Relaxed structures: CsNiC2N2Cl

One point defect at a time was put into CsNiC2N2Cl: Cs vacancy; Ni interstitial. The perfect cell has 28 atoms. Its lattice was held, and the atoms relaxed.

A neutral Cs vacancy in CsNiC2N2Cl (I4/mmm), 28-atom cell, spin-polarized, relaxed in r2SCAN (VASP):
{"group": "P-4m2", "cell": {"a": 7.101, "c": 11.016}, "sites": [["C", "8l", 0.1842, 0.3167, 0.2367], ["Cl", "2g", 0, 0.5, 0.529], ["Cl", "2g", 0, 0.5, 0.9801], ["Cs", "1a", 0, 0, 0], ["Cs", "1c", 0.5, 0.5, 0.5], ["Cs", "1d", 0, 0, 0.5], ["N", "8l", 0.1998, 0.2985, 0.7556], ["Ni", "2g", 0, 0.5, 0.2282], ["Ni", "2g", 0, 0.5, 0.756]]}

A neutral Cs vacancy in CsNiC2N2Cl (I4/mmm), 28-atom cell, spin-polarized, relaxed in PBEsol (VASP):
{"group": "P-4m2", "cell": {"a": 7.021, "c": 10.83}, "sites": [["C", "8l", 0.1844, 0.3165, 0.238], ["Cl", "2g", 0, 0.5, 0.531], ["Cl", "2g", 0, 0.5, 0.9754], ["Cs", "1a", 0, 0, 0], ["Cs", "1c", 0.5, 0.5, 0.5], ["Cs", "1d", 0, 0, 0.5], ["N", "8l", 0.1976, 0.301, 0.7551], ["Ni", "2g", 0, 0.5, 0.2309], ["Ni", "2g", 0, 0.5, 0.7556]]}

A neutral Ni interstitial in CsNiC2N2Cl (I4/mmm), 28-atom cell, spin-polarized, relaxed in r2SCAN (VASP):
29
Lattice="-7.1005 0 0 0 -7.1005 0 0 0 11.016" pbc="T T T"
Ni -3.403 -3.701 0.003
C -1.161 -5.942 0.107
Ni -6.964 -0.14 0.052
N -1.984 -5.119 0.172
Cl -3.618 -3.483 2.425
Cs -3.494 -7.02 2.773
Cs -0.081 -3.605 2.771
Cl -7.029 -0.069 2.919
Ni -0.106 -6.99 5.319
N -1.543 -5.559 5.274
C -4.95 -4.745 5.309
Ni -3.68 -3.417 5.267
C -2.348 -2.15 5.31
N -5.78 -5.566 5.369
C -4.972 -2.121 5.413
N -1.525 -1.323 5.37
C -2.392 -4.709 5.488
N -5.792 -1.299 5.545
Ni -1.857 -5.245 7.174
Cl -0.331 -6.768 7.958
Cs -6.708 -3.314 8.239
Cs -3.782 -0.396 8.248
Cl -3.117 -3.987 8.511
N -4.848 -2.259 10.826
C -5.669 -1.436 10.949
C -5.675 -5.934 11.009
N -4.847 -5.113 10.97
N -1.993 -2.256 10.969
C -1.171 -1.428 11.008
